Relaxed structures: Cs3KAg2Sb2

Biaxial strain was applied to Cs3KAg2Sb2 in the (001) plane. Positive strain is tensile. Indices refer to the conventional cell of the ordered crystal (Pm). The atoms and the rest of the lattice relaxed, so that the only stress is the imposed one.

Cs3KAg2Sb2 (Pm), -3% biaxial strain in the (001) plane, relaxed in PBE (VASP):
{"group": "Pm", "cell": {"a": 6.723, "b": 6.594, "c": 7.721, "beta": 106.0}, "sites": [["Ag", "2c", 0.5057, 0.2553, 0.4951], ["Cs", "1a", 0.9546, 0, 0.3321], ["Cs", "1b", 0.0555, 0.5, 0.6752], ["Cs", "1b", 0.6918, 0.5, 0.9978], ["K", "1a", 0.3027, 0, 0.009], ["Sb", "1a", 0.7195, 0, 0.7575], ["Sb", "1b", 0.2645, 0.5, 0.2382]]}

Cs3KAg2Sb2 (Pm), -1.5% biaxial strain in the (001) plane, relaxed in PBE (VASP):
{"group": "Pm", "cell": {"a": 6.827, "b": 6.696, "c": 7.567, "beta": 106.45}, "sites": [["Ag", "2c", 0.5048, 0.2543, 0.4946], ["Cs", "1a", 0.9612, 0, 0.3313], ["Cs", "1b", 0.0477, 0.5, 0.6751], ["Cs", "1b", 0.6882, 0.5, 0.9994], ["K", "1a", 0.3088, 0, 0.0087], ["Sb", "1a", 0.7224, 0, 0.7581], ["Sb", "1b", 0.2622, 0.5, 0.2382]]}

Cs3KAg2Sb2 (Pm), +1.5% biaxial strain in the (001) plane, relaxed in PBE (VASP):
{"group": "Pm", "cell": {"a": 7.035, "b": 6.9, "c": 7.307, "beta": 107.28}, "sites": [["Ag", "2c", 0.5025, 0.2523, 0.4935], ["Cs", "1a", 0.9764, 0, 0.3307], ["Cs", "1b", 0.0304, 0.5, 0.674], ["Cs", "1b", 0.6808, 0.5, 0.0035], ["K", "1a", 0.3226, 0, 0.0076], ["Sb", "1a", 0.7261, 0, 0.7567], ["Sb", "1b", 0.2587, 0.5, 0.2405]]}

Cs3KAg2Sb2 (Pm), +3% biaxial strain in the (001) plane, relaxed in PBE (VASP):
{"group": "Pm", "cell": {"a": 7.139, "b": 7.002, "c": 7.192, "beta": 107.62}, "sites": [["Ag", "2c", 0.501, 0.2515, 0.493], ["Cs", "1a", 0.9842, 0, 0.3305], ["Cs", "1b", 0.0218, 0.5, 0.6733], ["Cs", "1b", 0.6769, 0.5, 0.0058], ["K", "1a", 0.3309, 0, 0.0073], ["Sb", "1a", 0.7269, 0, 0.7545], ["Sb", "1b", 0.2573, 0.5, 0.2426]]}

Cs3KAg2Sb2 (Pm), +3% biaxial strain in the (001) plane, other dimensions held, relaxed in PBE (VASP):
{"group": "Pm", "cell": {"a": 7.138, "b": 7.002, "c": 7.45, "beta": 107.35}, "sites": [["Ag", "2c", 0.5013, 0.2532, 0.4931], ["Cs", "1a", 0.9784, 0, 0.3321], ["Cs", "1b", 0.0302, 0.5, 0.6738], ["Cs", "1b", 0.681, 0.5, 0.0002], ["K", "1a", 0.3264, 0, 0.0134], ["Sb", "1a", 0.7188, 0, 0.7509], ["Sb", "1b", 0.2627, 0.5, 0.2435]]}
